Relaxed structures: Rb2AgNbSe4

Films of Rb2AgNbSe4 with (100) faces were cut to different thicknesses. Each has the bulk's composition, and bare surfaces. The in-plane lattice was held at the bulk's, and all atoms relaxed.

Rb2AgNbSe4 (Fddd), relaxed in PBEsol (GPAW):
{"group": "Fddd", "origin": 2, "cell": {"a": 5.997, "b": 13.821, "c": 24.098}, "sites": [["Ag", "8b", 0.125, 0.125, 0.625], ["Nb", "8a", 0.125, 0.125, 0.125], ["Rb", "16g", 0.125, 0.125, 0.3061], ["Se", "32h", 0.0984, 0.2714, 0.4336]]}

The (100) surface of Rb2AgNbSe4 (Fddd), 4.5 Å film, relaxed in PBEsol (GPAW):
24
Lattice="13.821 0 0 -6.9105 12.0487 0 0 0 16.3178" pbc="T T F"
Se 3.385 4.834 5.979
Se 3.525 7.214 5.979
Nb 6.91 0 6.742
Rb 6.858 4.558 6.656
Rb 0.052 7.49 6.656
Ag 0 0 6.845
Se -2.024 4.632 6.823
Se 8.935 7.416 6.823
Se 5.344 1.31 7.95
Se 1.567 10.739 7.95
Rb 10.366 1.845 8.159
Nb -3.455 6.024 8.159
Ag 3.455 6.024 8.159
Rb -3.455 10.204 8.159
Se 1.567 1.31 8.367
Se 5.344 10.739 8.367
Ag 6.91 0 9.473
Se 8.935 4.632 9.495
Se -2.024 7.416 9.495
Nb 0 0 9.575
Rb 0.052 4.558 9.662
Rb 6.858 7.49 9.662
Se 3.525 4.834 10.339
Se 3.385 7.214 10.339

The (100) surface of Rb2AgNbSe4 (Fddd), 6.0 Å film, relaxed in PBEsol (GPAW):
32
Lattice="13.821 0 0 -6.9105 12.0487 0 0 0 17.8169" pbc="T T F"
Nb 6.91 0 5.687
Ag 0 0 6.8
Se 5.175 1.093 6.818
Se 1.736 10.955 6.818
Se -2.124 4.614 6.877
Se 9.035 7.435 6.877
Rb 6.298 4.514 7.076
Se 2.884 4.949 7.133
Se 4.026 7.1 7.133
Rb 0.613 7.534 7.076
Se 1.559 1.364 8.203
Nb -3.455 6.024 8.221
Se 5.352 10.685 8.203
Rb 10.242 1.781 8.263
Rb -3.331 10.267 8.263
Ag 6.91 0 8.397
Ag 3.455 6.024 9.42
Nb 0 0 9.596
Rb 0.124 4.243 9.554
Se 8.807 4.66 9.614
Se -1.897 7.389 9.614
Rb 6.787 7.806 9.554
Se 7.482 1.075 10.683
Rb 4.068 1.51 10.741
Rb 2.843 10.539 10.741
Se -0.571 10.973 10.683
Se 12.49 1.411 10.94
Se -5.579 10.638 10.94
Se 5.191 4.931 10.999
Ag -3.455 6.024 11.017
Se 1.719 7.118 10.999
Nb 3.455 6.024 12.13

The (100) surface of Rb2AgNbSe4 (Fddd), 7.5 Å film, relaxed in PBEsol (GPAW):
40
Lattice="13.821 0 0 -6.9105 12.0487 0 0 0 19.316" pbc="T T F"
Se 2.977 4.92 6.173
Se 3.933 7.129 6.173
Se -2.157 4.51 6.645
Rb 6.417 4.884 6.624
Rb 0.493 7.165 6.624
Se 9.067 7.539 6.645
Nb 6.91 0 6.741
Ag 0 0 6.857
Se 5.479 1.392 7.946
Nb -3.455 6.024 7.935
Se 1.431 10.657 7.946
Rb 10.124 1.83 8.192
Rb -3.213 10.219 8.192
Se 1.477 1.408 8.302
Se 5.434 10.641 8.302
Ag 3.455 6.024 8.492
Se 8.778 4.734 9.286
Se -1.868 7.315 9.286
Nb 0 0 9.658
Ag 6.91 0 9.658
Rb 0 4.349 9.658
Rb 6.91 7.7 9.658
Se 5.043 4.734 10.03
Se 1.868 7.315 10.03
Ag -3.455 6.024 10.825
Se 12.344 1.408 11.014
Se -5.434 10.641 11.014
Rb 3.697 1.83 11.124
Rb 3.213 10.219 11.124
Se 8.342 1.392 11.37
Nb 3.455 6.024 11.381
Se -1.431 10.657 11.37
Ag 0 0 12.459
Nb 6.91 0 12.575
Se 2.157 4.51 12.671
Rb 7.404 4.884 12.692
Rb -0.493 7.165 12.692
Se 4.754 7.539 12.671
Se 10.844 4.92 13.143
Se -3.933 7.129 13.143
